Relaxed structures from a DFT study of C on Mg's site in MgAl2O4 (Fd-3m)

They can include metastable forms and reference structures, such as a clean host or a free molecule. Learned potentials proposed many of the starting structures, and made any amorphous part.

A periodic cell (Al24CMg11O48, charge +2), relaxed in r2SCAN:
84
Lattice="-8.0847 -4.0424 4.0424 -4.0424 4.0424 8.0847 -4.0424 8.0847 -4.0424" pbc="T T T"
Al -4.002 5.967 -2.042
O -5.871 6.232 -1.941
O -4.084 6.28 -0.184
O -5.86 8.032 -0.189
Al -2.099 1.949 0.025
Al -7.926 4.095 0.017
Al -6.024 6.108 -0.014
O -3.957 1.888 0.115
O -10.447 4.086 0.075
O -6.096 4.194 0.077
O -7.939 5.974 0.073
C -11.48 4.658 0.647
Mg -7.113 1.009 1.04
Mg -7.054 9.114 0.999
O -12.052 4.083 1.679
O -3.982 0.087 1.922
O -10.191 1.866 1.936
O -2.144 1.871 1.891
O -7.956 4.188 1.87
O -6.15 5.983 1.865
Al -2.125 0.002 1.985
Al -4.08 2.013 2.015
Al -6.039 4.073 2.02
Al -8.119 6.086 2.005
O -5.973 2.155 2.117
O -4.139 3.934 2.093
O -9.983 6.208 2.145
O -8.169 7.994 2.129
O -8.149 -0.213 2.223
Mg -9.13 3.128 2.997
Mg -5.059 7.039 3.041
Mg -5.117 -1.035 3.053
O -4.153 2.124 3.909
O -5.939 3.956 3.912
O -8.182 6.165 3.946
O -9.905 -0.213 3.979
Al -6.06 2.053 4.039
Al -4.036 4.021 3.994
Al -10.123 6.086 4.009
O -9.999 7.994 3.959
Al -8.089 8.038 4.04
O -8.026 -2.415 4.099
O -6.207 0.134 4.137
Al -8.067 0.177 4.06
O -7.999 1.999 4.13
Al -12.111 4.095 4.204
O -10.257 4.187 4.17
O -12.055 5.975 4.188
O -6.136 8.142 4.199
O -7.961 9.934 4.165
Mg -11.088 1.01 5.015
Mg -7.061 5.039 5.067
Mg -11.129 9.115 5.074
O -7.992 0.134 5.92
O -6.193 1.918 5.935
O -3.939 4.104 5.909
O -12.051 4.194 6.033
O -10.262 5.983 5.978
O -7.929 8.142 5.991
Al -6.073 -0.02 6.055
Al -8.089 2.053 6.068
Al -10.109 4.073 6.088
Al -12.142 6.107 6.103
Al -6.032 8.016 6.096
O -10.011 2.155 6.155
O -8.217 3.956 6.189
O -5.876 6.098 6.253
O -14.069 6.231 6.256
O -12.316 8.032 6.267
Mg -9.076 -1.035 7.011
Mg -5.064 2.978 7.064
Mg -9.088 7.039 7.068
Al -10.113 2.013 8.049
O -8.22 2.124 7.975
O -10.035 3.934 7.989
O -12.311 6.279 8.044
O -10.206 0.086 8.147
Al -8.135 4.022 8.092
Al -14.168 5.966 8.125
O -12.013 1.887 8.171
O -6.22 4.104 8.188
Al -10.142 0.001 10.004
Al -12.103 1.95 10.029
O -10.236 1.871 9.984

A periodic cell (Al24CMg11O48), relaxed in r2SCAN:
84
Lattice="-8.0847 -4.0424 4.0424 -4.0424 4.0424 8.0847 -4.0424 8.0847 -4.0424" pbc="T T T"
Al -4.002 6.002 -2.068
O -5.897 6.224 -1.957
O -4.099 6.273 -0.21
O -5.894 8.019 -0.189
O -9.93 3.894 -0.138
Al -2.143 1.991 0.032
Al -8.09 4.068 -0.005
Al -6.048 6.085 -0.025
O -4.012 1.916 0.122
O -6.142 4.192 0.083
O -7.931 5.99 0.077
C -12.079 4.512 0.497
Mg -7.052 9.111 0.986
Mg -7.095 0.977 1.058
O -12.208 4.178 1.826
O -4.033 0.096 1.943
O -10.176 1.884 1.938
O -2.214 1.896 1.912
O -7.939 4.186 1.893
O -6.134 5.986 1.868
Al -2.161 0.003 2.004
Al -4.111 2.024 2.03
Al -6.065 4.072 2.007
Al -8.103 6.084 1.998
Al -10.073 8.083 2.05
Al -10.068 -0.033 2.051
O -5.989 2.149 2.143
O -4.157 3.946 2.103
O -8.132 8 2.134
O -9.935 6.24 2.161
O -8.143 -0.217 2.26
Mg -9.1 3.109 2.987
Mg -5.042 7.074 3.024
Mg -5.139 -1.057 3.094
O -4.163 2.13 3.918
O -5.943 3.957 3.92
O -9.937 -0.177 3.992
Al -4.025 4.032 4.014
Al -10.088 6.08 3.991
O -8.139 6.174 3.95
O -9.95 7.999 3.969
Al -8.034 8.05 4.042
Al -8.065 0.107 4.116
Al -6.06 2.062 4.077
Al -12.104 4.111 4.084
O -10.23 4.168 4.13
O -12.014 5.97 4.147
O -8.179 -2.248 4.206
O -6.193 0.145 4.18
O -7.988 1.97 4.16
O -6.1 8.16 4.21
O -7.92 9.906 4.168
Mg -11.12 1.032 5.014
Mg -11.108 9.113 5.038
Mg -7.056 5.037 5.079
O -3.924 4.119 5.879
O -12.018 4.153 5.947
O -10.212 5.942 5.93
O -7.969 0.151 5.974
O -6.154 1.956 5.99
Al -10.116 4.045 6.049
O -7.923 8.154 6.005
Al -8.069 2.054 6.091
Al -12.101 6.082 6.065
Al -14.134 8.058 6.078
O -10.007 2.136 6.157
O -8.226 3.947 6.183
O -14.003 6.145 6.164
O -12.202 7.977 6.158
O -5.907 6.121 6.253
Mg -9.08 -1.043 7.022
Mg -9.138 7.067 7.053
Mg -4.958 3.087 7.173
O -8.229 2.133 7.986
O -10.046 3.918 7.975
O -12.189 6.158 7.979
Al -10.117 1.992 8.071
Al -8.178 4.034 8.097
Al -14.104 6.074 8.089
O -10.2 0.092 8.163
O -12.018 1.907 8.182
O -6.329 4.134 8.201
O -10.238 1.879 9.999
Al -12.111 1.939 10.076

A periodic cell (Al24CMg11O48, charge -2), relaxed in r2SCAN:
84
Lattice="-8.0847 -4.0424 4.0424 -4.0424 4.0424 8.0847 -4.0424 8.0847 -4.0424" pbc="T T T"
Al -4.055 6.047 -2.015
Al -6.104 8.06 -2.001
O -5.997 6.132 -1.894
O -9.904 3.831 -0.226
O -4.178 6.14 -0.08
O -6 7.956 -0.079
Al -2.035 2.026 0.001
Al -8.097 4.033 -0.014
Al -6.083 6.054 0.007
O -3.971 1.922 0.121
O -6.182 4.135 0.109
O -7.972 5.937 0.107
C -11.543 4.641 0.601
Mg -7.064 1.012 1.014
Mg -7.1 9.109 1.003
O -3.994 0.097 1.945
O -10.215 1.901 1.911
O -2.168 1.902 1.914
O -7.967 4.142 1.903
O -6.184 5.94 1.913
Al -10.102 0.004 2.026
Al -4.066 2.011 2.025
Al -6.081 4.04 2.018
Al -8.13 6.064 2.02
O -8.195 -0.085 2.114
O -5.963 2.139 2.136
O -4.161 3.934 2.121
Al -10.077 8.098 2.051
O -12.355 3.837 2.214
O -9.917 6.283 2.21
O -8.144 7.996 2.153
Mg -9.133 3.068 2.992
Mg -5.066 7.072 3.013
Mg -5.12 -1.061 3.096
O -8.279 -1.812 3.859
O -10.017 -0.082 3.932
O -4.154 2.142 3.915
O -5.949 3.945 3.919
Al -12.14 4.034 4.026
Al -4.029 4.046 4.013
Al -10.106 6.064 3.997
O -8.157 6.168 3.968
O -9.974 7.996 3.981
Al -8.076 0.016 4.053
Al -6.056 2.046 4.081
Al -8.073 8.062 4.054
O -6.167 0.157 4.167
O -7.978 1.952 4.152
O -10.225 4.141 4.156
O -12.02 5.936 4.152
O -6.146 8.175 4.164
O -7.952 9.913 4.173
Mg -11.124 9.107 5.025
Mg -11.118 1.015 5.063
Mg -7.065 5.028 5.064
O -12.018 4.134 5.942
O -3.911 4.159 5.855
O -10.213 5.937 5.941
O -7.964 0.157 5.961
O -6.134 1.969 5.994
Al -10.111 4.039 6.045
Al -12.118 6.053 6.043
Al -14.129 8.061 6.029
O -7.963 8.175 5.98
Al -8.047 2.045 6.073
O -14.018 6.132 6.129
O -12.204 7.954 6.125
O -9.992 2.137 6.166
O -8.211 3.943 6.179
O -5.972 6.174 6.156
Mg -9.036 -1.061 7.008
Mg -9.115 7.071 7.059
Mg -4.816 3.27 7.315
O -12.2 6.136 7.948
O -8.215 2.142 7.975
O -10.009 3.933 7.966
O -10.183 0.096 8.138
Al -10.105 2.011 8.065
Al -8.119 4.045 8.099
Al -14.137 6.047 8.071
O -12.008 1.921 8.159
O -6.278 4.159 8.219
O -10.215 1.902 9.966
Al -12.127 2.024 10.1

A periodic cell (Al24CMg11O48, charge -1, atomic moments summing to 0.6 μB), relaxed in r2SCAN:
84
Lattice="-8.0847 -4.0424 4.0424 -4.0424 4.0424 8.0847 -4.0424 8.0847 -4.0424" pbc="T T T"
Al -4.015 6.048 -2.075
O -5.923 6.2 -1.95
O -9.814 3.844 -0.192
O -4.116 6.253 -0.204
O -5.94 7.996 -0.15
Al -2.126 2.006 0.033
Al -8.041 4.036 -0.026
Al -6.047 6.087 -0.021
O -4.021 1.922 0.123
O -6.129 4.178 0.091
O -7.922 5.965 0.083
C -11.96 4.599 0.551
Mg -7.065 9.111 0.993
Mg -7.079 0.962 1.066
O -4.036 0.096 1.949
O -10.18 1.899 1.92
O -2.24 1.915 1.93
O -7.926 4.163 1.895
O -6.135 5.973 1.882
Al -10.084 -0.015 2.048
Al -2.13 0.009 2.01
Al -4.111 2.019 2.037
O -12.338 4.136 1.987
Al -6.06 4.066 2.019
Al -8.104 6.067 1.994
O -4.164 3.948 2.123
O -8.132 7.992 2.134
Al -10.069 8.083 2.054
O -8.161 -0.197 2.238
O -5.988 2.144 2.153
O -9.931 6.239 2.158
Mg -9.085 3.078 2.99
Mg -5.034 7.085 3.014
Mg -5.125 -1.068 3.108
O -4.172 2.133 3.932
O -5.952 3.948 3.932
O -8.137 6.174 3.942
O -9.993 -0.131 3.967
Al -4.033 4.033 4.033
Al -12.111 4.115 3.994
Al -10.081 6.071 3.982
O -9.94 7.995 3.962
Al -8.031 8.064 4.037
Al -8.08 -0.001 4.133
Al -6.071 2.045 4.088
O -10.217 4.158 4.113
O -12.002 5.975 4.134
O -8.303 -2.044 4.161
O -6.187 0.133 4.192
O -7.986 1.929 4.171
O -6.104 8.173 4.193
O -7.915 9.931 4.155
Mg -11.143 1.038 5.02
Mg -11.097 9.118 5.014
Mg -7.066 5.037 5.077
O -12.012 4.14 5.906
O -3.917 4.131 5.894
O -10.193 5.93 5.913
O -7.967 0.148 5.996
O -6.149 1.959 6.005
Al -10.121 4.033 6.029
Al -12.089 6.062 6.042
O -7.938 8.177 5.978
Al -8.072 2.041 6.089
O -13.988 6.133 6.14
O -12.154 7.956 6.119
Al -14.108 8.057 6.082
O -10.015 2.126 6.16
O -8.232 3.936 6.172
O -5.94 6.14 6.224
Mg -9.088 -1.047 7.026
Mg -9.127 7.071 7.036
Mg -4.941 3.163 7.232
O -8.238 2.132 7.986
O -10.045 3.912 7.968
O -12.142 6.112 7.953
Al -10.124 1.994 8.076
Al -8.178 4.038 8.098
Al -14.082 6.079 8.077
O -10.203 0.094 8.171
O -12.024 1.91 8.192
O -6.351 4.145 8.204
O -10.236 1.885 10.007
Al -12.126 1.955 10.112

A periodic cell (Al24CMg11O48, charge +1, atomic moments summing to 0.6 μB), relaxed in r2SCAN:
84
Lattice="-8.0847 -4.0424 4.0424 -4.0424 4.0424 8.0847 -4.0424 8.0847 -4.0424" pbc="T T T"
Al -4.008 6.018 -2.052
O -5.897 6.207 -1.929
O -4.086 6.275 -0.179
O -5.861 8.033 -0.192
Al -2.053 1.942 0.017
O -10.411 4.037 0.023
Al -7.989 4.108 0.033
Al -6.028 6.106 -0.013
O -3.947 1.896 0.113
O -6.125 4.192 0.084
O -7.942 5.988 0.088
C -11.67 4.474 0.457
Mg -7.121 1.013 1.041
Mg -7.049 9.112 0.989
O -12.111 4.035 1.712
O -3.969 0.086 1.927
O -10.187 1.878 1.941
O -2.142 1.875 1.893
O -7.954 4.191 1.892
O -6.15 5.984 1.872
Al -2.072 -0.005 1.969
Al -4.067 2.009 2.01
Al -6.042 4.07 2.014
Al -8.12 6.094 2.017
Al -10.094 8.071 2.034
Al -10.073 -0.05 2.057
O -5.971 2.151 2.117
O -4.138 3.937 2.089
O -8.149 8.002 2.141
O -8.144 -0.207 2.226
O -9.967 6.223 2.162
Mg -9.126 3.119 3.004
Mg -5.055 7.052 3.039
Mg -5.117 -1.036 3.057
O -4.147 2.126 3.902
O -5.941 3.955 3.906
O -9.9 -0.208 3.985
Al -6.052 2.053 4.047
Al -4.03 4.029 3.99
Al -10.112 6.094 4.008
O -8.165 6.172 3.963
O -9.987 8.002 3.979
O -8.078 -2.368 4.051
Al -8.049 0.125 4.079
O -7.989 1.981 4.137
Al -12.097 4.105 4.146
Al -8.072 8.043 4.057
O -6.185 0.142 4.155
O -10.238 4.191 4.175
O -12.041 5.986 4.188
O -6.122 8.163 4.204
O -7.967 9.909 4.161
Mg -11.086 1.011 5.007
Mg -7.055 5.035 5.073
Mg -11.14 9.111 5.079
O -7.973 0.143 5.943
O -3.951 4.1 5.874
O -6.175 1.932 5.952
O -12.043 4.193 6.007
O -10.257 5.984 5.979
O -7.925 8.164 6.006
Al -8.081 2.053 6.074
Al -10.113 4.07 6.086
Al -12.141 6.106 6.101
O -10.011 2.151 6.156
O -8.222 3.954 6.186
O -5.897 6.119 6.23
O -14.058 6.208 6.233
O -12.32 8.032 6.267
Mg -9.069 -1.038 7.01
Mg -5.025 3.015 7.101
Mg -9.088 7.053 7.074
O -8.226 2.125 7.98
O -10.038 3.937 7.991
O -12.309 6.276 8.043
Al -10.117 2.008 8.058
Al -8.136 4.028 8.097
Al -14.181 6.015 8.121
O -10.199 0.086 8.156
O -12.014 1.897 8.18
O -6.253 4.1 8.176
Al -10.158 -0.004 10.05
O -10.234 1.875 9.985
Al -12.11 1.942 10.072

A periodic cell (Al24CMg11O48, charge +1, atomic moments summing to 0.7 μB), relaxed in r2SCAN:
84
Lattice="-8.0847 -4.0424 4.0424 -4.0424 4.0424 8.0847 -4.0424 8.0847 -4.0424" pbc="T T T"
Al -3.994 6.023 -2.064
O -5.883 6.205 -1.933
O -4.074 6.27 -0.187
O -5.848 8.029 -0.2
Al -2.034 1.93 0.011
O -10.416 4.013 -0.006
Al -7.978 4.099 0.023
Al -6.014 6.103 -0.021
O -3.931 1.886 0.103
O -6.112 4.187 0.078
O -7.931 5.982 0.084
C -11.369 4.761 0.74
Mg -7.112 1.005 1.031
Mg -7.031 9.11 0.98
O -12.112 4.016 1.697
O -3.951 0.079 1.914
O -10.175 1.879 1.933
O -2.127 1.87 1.885
O -7.945 4.188 1.884
O -6.134 5.979 1.867
Al -10.061 -0.052 2.047
Al -2.05 -0.008 1.955
Al -4.054 2 2.001
Al -6.032 4.062 2.005
Al -8.091 6.096 2.017
Al -10.077 8.073 2.03
O -5.959 2.142 2.106
O -4.127 3.928 2.083
O -8.129 8.007 2.137
O -8.133 -0.214 2.215
O -9.928 6.239 2.178
Mg -5.098 -1.04 3.043
Mg -9.107 3.111 3
Mg -5.041 7.052 3.036
O -4.138 2.115 3.894
O -5.933 3.943 3.898
O -8.083 -2.397 4.026
O -9.893 -0.214 3.975
Al -6.045 2.04 4.032
Al -4.023 4.019 3.987
Al -10.09 6.096 4.018
O -8.143 6.175 3.965
O -9.971 8.006 3.978
Al -8.041 0.106 4.068
O -6.175 0.126 4.146
O -7.98 1.962 4.128
Al -12.082 4.102 4.124
Al -8.056 8.05 4.051
O -7.959 9.923 4.149
O -10.221 4.188 4.163
O -12.024 5.984 4.176
O -6.111 8.169 4.195
Mg -11.078 1.004 4.998
Mg -7.04 5.028 5.069
Mg -11.127 9.109 5.077
O -7.961 0.127 5.935
O -6.171 1.919 5.937
O -3.948 4.085 5.877
O -12.03 4.187 5.994
O -10.242 5.979 5.974
O -7.914 8.168 5.996
Al -8.077 2.039 6.064
Al -10.103 4.061 6.078
Al -12.131 6.102 6.092
O -10.003 2.142 6.151
O -8.211 3.942 6.176
O -5.886 6.116 6.224
O -14.043 6.205 6.225
O -12.308 8.028 6.259
Mg -9.065 -1.037 7.012
Mg -5.03 2.994 7.079
Mg -9.071 7.052 7.067
O -8.213 2.115 7.971
O -10.026 3.929 7.983
O -12.295 6.27 8.034
Al -10.107 2.003 8.061
Al -8.12 4.018 8.086
Al -14.173 6.025 8.115
O -10.196 0.079 8.156
O -12.007 1.887 8.18
O -6.23 4.087 8.161
O -10.224 1.868 9.977
Al -10.155 -0.009 10.056
Al -12.099 1.929 10.078

A periodic cell (Al24CMg11O48, charge -1, atomic moments summing to 0.6 μB), relaxed in r2SCAN:
84
Lattice="-8.0847 -4.0424 4.0424 -4.0424 4.0424 8.0847 -4.0424 8.0847 -4.0424" pbc="T T T"
Al -4.024 6.102 -2.068
Al -6.035 8.078 -2.028
O -5.946 6.139 -1.941
O -9.884 3.805 -0.189
O -4.136 6.145 -0.128
O -5.949 7.953 -0.109
Al -2.019 2.031 0.011
Al -8.061 4.006 -0.036
Al -6.018 6.047 -0.043
O -3.944 1.906 0.122
O -6.14 4.131 0.103
O -7.88 5.936 0.099
C -10.438 5.748 0.807
Mg -7.039 0.997 1.012
Mg -7.07 9.089 0.965
O -3.967 0.08 1.947
O -10.207 1.88 1.868
O -2.158 1.911 1.923
O -7.947 4.168 1.89
O -6.112 5.949 1.904
Al -4.044 1.996 2.036
Al -6.031 4.039 2.001
Al -7.967 6.067 1.978
O -10.065 6.191 2.048
O -8.2 -0.09 2.1
O -5.954 2.149 2.126
O -12.274 3.889 2.14
O -4.137 3.93 2.131
O -8.206 7.956 2.078
Mg -9.127 3.056 2.955
Mg -5.004 7.086 3.015
Mg -5.154 -1.112 3.157
O -8.276 -1.811 3.906
O -10.037 -0.074 3.907
O -4.159 2.151 3.938
O -5.949 3.962 3.917
O -8.226 6.159 3.851
O -10.002 7.949 3.868
Al -8.111 0.035 4.019
Al -6.074 2.079 4.029
Al -12.113 4.035 3.968
Al -4.02 4.05 4.038
Al -8.08 8.085 4.011
O -6.183 0.223 4.149
O -7.995 1.969 4.139
O -10.196 4.159 4.126
O -11.997 5.953 4.127
Al -10.123 6.045 4.056
O -6.177 8.164 4.11
O -7.97 9.962 4.102
Mg -7.089 5.065 5.026
Mg -11.107 9.094 5.017
Mg -11.119 1.017 5.056
O -7.961 0.162 5.94
O -11.988 4.141 5.911
O -3.911 4.159 5.936
O -10.187 5.952 5.929
O -7.983 8.174 5.904
Al -6.057 0.125 6.036
O -6.164 1.99 5.966
Al -10.098 4.039 6.047
Al -12.117 6.045 6.035
Al -6.071 8.079 6.04
Al -8.09 2.064 6.05
O -14.011 6.125 6.117
O -12.184 7.947 6.123
Al -14.122 8.07 6.069
O -9.994 2.137 6.164
O -8.198 3.957 6.166
O -5.974 6.177 6.15
Mg -9.061 -1.028 7.024
Mg -5.002 3.11 7.12
Mg -9.074 7.069 7.063
O -12.174 6.11 7.933
O -8.187 2.135 7.956
O -9.991 3.927 7.958
Al -14.124 6.047 8.048
Al -10.094 2.012 8.08
Al -8.09 4.038 8.11
O -10.192 0.096 8.169
O -12.002 1.911 8.184
O -6.203 4.159 8.199
O -10.205 1.9 9.954
Al -12.114 2.022 10.134

A periodic cell (Al24CMg11O48, charge -2), relaxed in r2SCAN:
84
Lattice="-8.0847 -4.0424 4.0424 -4.0424 4.0424 8.0847 -4.0424 8.0847 -4.0424" pbc="T T T"
Al -4.009 6.085 -2.002
Al -6.057 8.031 -1.986
O -5.953 6.12 -1.876
O -9.945 3.85 -0.177
O -4.133 6.138 -0.079
O -5.957 7.939 -0.073
Al -8.12 4.033 0.008
Al -6.064 6.044 0.012
O -3.963 1.872 0.133
Al -2.071 1.949 0.073
O -6.174 4.134 0.112
O -7.966 5.94 0.126
Mg -7.066 0.96 1.046
Mg -7.073 9.092 0.993
O -10.158 1.864 1.949
O -7.948 4.143 1.922
O -6.162 5.933 1.917
O -4.016 0.033 1.959
O -2.206 1.849 1.977
Al -4.081 1.942 2.042
Al -6.062 4.028 2.005
Al -8.091 6.06 2.043
Al -10.055 -0.039 2.06
O -5.967 2.13 2.135
O -4.146 3.899 2.083
Al -10.041 8.091 2.072
O -8.126 -0.203 2.207
O -12.281 3.877 2.17
O -9.884 6.243 2.245
O -8.118 8.003 2.184
Mg -9.109 3.074 3.007
Mg -5.051 7.069 3.01
Mg -5.25 -1.136 3.166
C -8.224 -2.31 3.861
O -4.133 2.12 3.9
O -5.922 3.948 3.914
O -9.901 -0.154 3.986
Al -12.104 4.035 4.005
Al -3.969 3.98 3.954
Al -10.07 6.062 4.036
O -8.125 6.178 3.995
O -9.941 8.005 4.002
Al -7.974 0.084 4.106
Al -6.018 2.091 4.092
Al -8.036 8.077 4.085
O -6.053 0.293 4.212
O -7.951 1.972 4.171
O -10.189 4.142 4.176
O -11.983 5.935 4.167
O -6.111 8.174 4.195
O -7.929 9.969 4.185
O -7.209 -1.682 4.325
Mg -11.076 0.983 5.048
Mg -7.055 5.015 5.073
Mg -11.115 9.096 5.067
O -3.881 3.983 5.79
O -7.922 0.179 5.997
O -6.135 1.995 6.019
O -11.99 4.126 5.951
O -10.19 5.932 5.963
O -7.924 8.182 6.008
Al -8.035 2.049 6.096
Al -10.097 4.025 6.063
Al -12.099 6.033 6.068
Al -14.114 8.011 6.054
O -9.969 2.119 6.16
O -8.194 3.933 6.203
O -13.987 6.098 6.153
O -5.958 6.149 6.175
O -12.194 7.931 6.154
Mg -9.005 -1.1 6.987
Mg -9.094 7.067 7.079
Mg -4.951 3.107 7.156
O -8.195 2.109 7.979
O -10.012 3.892 7.977
O -12.187 6.125 7.986
O -10.153 0.052 8.094
O -12.001 1.857 8.124
Al -10.073 1.957 8.05
Al -8.116 3.989 8.139
Al -14.113 6.071 8.104
O -6.252 4.065 8.242
O -10.191 1.817 9.904
Al -12.112 1.844 9.988

A periodic cell (Al24CMg11O48, charge -2, atomic moments summing to 1.3 μB), relaxed in r2SCAN:
84
Lattice="-8.0847 -4.0424 4.0424 -4.0424 4.0424 8.0847 -4.0424 8.0847 -4.0424" pbc="T T T"
Al -4.008 6.08 -1.988
Al -6.051 8.032 -1.991
O -5.955 6.119 -1.871
O -9.934 3.855 -0.172
O -4.133 6.124 -0.063
O -5.961 7.94 -0.069
Al -2.08 1.905 0
Al -8.117 4.037 0.009
Al -6.063 6.042 0.017
O -3.967 1.873 0.119
O -6.176 4.131 0.114
O -7.966 5.942 0.128
Mg -7.061 0.972 1.041
Mg -7.072 9.096 1
O -2.174 1.849 1.928
O -7.947 4.141 1.926
O -6.165 5.933 1.92
O -4.017 0.05 1.966
O -10.155 1.857 1.963
Al -4.064 1.956 2.034
Al -6.058 4.029 2.005
Al -8.096 6.06 2.044
Al -10.058 -0.036 2.053
O -5.957 2.13 2.137
O -4.138 3.901 2.085
Al -10.028 8.105 2.08
O -8.129 -0.204 2.188
O -12.28 3.859 2.196
O -9.89 6.256 2.243
O -8.112 8.005 2.192
Mg -9.104 3.071 3.013
Mg -5.055 7.074 3.006
Mg -5.217 -1.116 3.153
C -8.213 -2.534 3.928
O -4.112 2.138 3.903
O -5.917 3.946 3.911
O -9.869 -0.217 3.984
Al -12.106 4.033 4.011
Al -3.975 4 3.965
Al -10.077 6.065 4.032
O -8.131 6.18 3.993
O -9.936 8.01 4.007
Al -7.945 0.06 4.094
Al -6.003 2.088 4.099
Al -8.034 8.08 4.088
O -6.029 0.285 4.22
O -7.941 1.957 4.166
O -10.189 4.142 4.175
O -11.991 5.941 4.165
O -6.111 8.182 4.194
O -7.923 9.973 4.2
O -7.292 -1.679 4.264
Mg -11.053 0.954 5.033
Mg -7.07 5 5.056
Mg -11.113 9.102 5.063
O -3.892 4.046 5.81
O -11.996 4.129 5.948
O -7.906 0.176 5.998
O -6.118 2.008 6.029
O -10.194 5.933 5.961
O -7.919 8.181 6.015
Al -8.029 2.045 6.096
Al -10.102 4.023 6.057
Al -12.102 6.041 6.062
O -5.973 6.148 6.139
Al -14.119 8.032 6.062
O -9.972 2.111 6.153
O -8.203 3.927 6.198
O -13.995 6.116 6.155
O -12.197 7.941 6.154
Mg -9.009 -1.089 6.987
Mg -9.101 7.069 7.073
Mg -4.92 3.164 7.203
Al -10.085 1.96 8.049
O -8.212 2.102 7.984
O -10.02 3.893 7.973
O -12.186 6.129 7.982
O -10.16 0.061 8.107
O -12.004 1.875 8.127
Al -8.139 3.984 8.141
Al -14.112 6.078 8.106
O -6.304 4.041 8.238
O -10.211 1.844 9.919
Al -12.137 1.916 10

A periodic cell (Al24CMg11O48, charge -1, atomic moments summing to 0.6 μB), relaxed in r2SCAN:
84
Lattice="-8.0847 -4.0424 4.0424 -4.0424 4.0424 8.0847 -4.0424 8.0847 -4.0424" pbc="T T T"
Al -4.004 6.084 -2.004
Al -6.084 8.022 -1.985
O -5.945 6.119 -1.879
O -9.932 3.866 -0.161
O -4.12 6.147 -0.096
O -5.956 7.939 -0.082
Al -8.107 4.038 0.009
Al -6.052 6.038 0.015
O -3.979 1.879 0.122
Al -2.122 1.895 0.056
O -6.166 4.133 0.117
O -7.954 5.943 0.12
Mg -7.049 0.99 1.029
Mg -7.058 9.089 1.004
O -2.19 1.854 1.95
O -7.94 4.147 1.921
O -6.158 5.936 1.913
O -4.013 0.063 1.964
O -10.152 1.858 1.966
Al -6.056 4.039 2.013
Al -8.095 6.058 2.033
Al -10.052 -0.03 2.064
Al -4.076 1.97 2.05
O -12.293 3.901 2.149
O -4.135 3.902 2.099
Al -10.028 8.094 2.075
O -8.109 -0.197 2.195
O -5.958 2.132 2.152
O -9.91 6.249 2.203
O -8.112 7.998 2.182
Mg -9.1 3.085 3.009
Mg -5.056 7.091 2.978
Mg -5.146 -1.091 3.121
O -4.126 2.141 3.939
O -5.914 3.952 3.932
O -9.857 -0.24 3.999
Al -3.994 4.01 3.989
Al -12.106 4.053 3.998
Al -10.08 6.065 4.016
O -8.127 6.17 3.987
O -9.933 8.002 3.994
O -7.377 -1.809 4.137
Al -7.97 0.094 4.09
Al -6.014 2.075 4.093
Al -8.028 8.068 4.084
C -8.217 -2.71 4.221
O -6.081 0.233 4.198
O -7.947 1.958 4.163
O -10.197 4.152 4.155
O -11.998 5.954 4.153
O -6.1 8.16 4.21
O -7.919 9.963 4.195
Mg -11.068 0.961 5.025
Mg -7.039 5.027 5.087
Mg -11.104 9.095 5.056
O -11.997 4.14 5.932
O -3.902 4.148 5.887
O -10.196 5.938 5.948
O -7.917 0.145 5.97
O -6.125 1.977 6.012
Al -10.102 4.032 6.039
O -7.898 8.156 6.018
Al -8.036 2.046 6.087
O -9.968 2.109 6.137
Al -12.1 6.048 6.055
Al -14.108 8.047 6.078
O -8.198 3.933 6.192
O -14.004 6.129 6.161
O -5.842 6.102 6.238
O -12.198 7.95 6.152
Mg -9.042 -1.064 7.018
Mg -9.113 7.069 7.067
Mg -4.953 3.124 7.192
Al -10.074 1.965 8.024
O -8.211 2.092 7.973
O -10.021 3.894 7.962
O -12.188 6.132 7.976
O -10.186 0.07 8.142
O -11.997 1.894 8.095
Al -8.151 3.984 8.131
Al -14.106 6.08 8.108
O -6.325 4.03 8.24
O -10.199 1.883 9.916
Al -12.071 1.992 9.912
